Relaxed structures: YAuPb

Films of YAuPb with (110) faces were cut to different thicknesses. Each has the bulk's composition, and bare surfaces. The in-plane lattice was held at the bulk's, and all atoms relaxed.

The (110) surface of YAuPb (F-43m), 4.8 Å film, relaxed in PBEsol (Quantum ESPRESSO):
6
Lattice="6.7314 0 0 0 4.7598 0 0 0 15.3799" pbc="T T F"
Pb 3.414 2.38 6.345
Au 1.635 0 6.483
Y 0 2.38 6.781
Y 3.365 0 8.599
Au 5.001 2.38 8.897
Pb 0.048 0 9.035
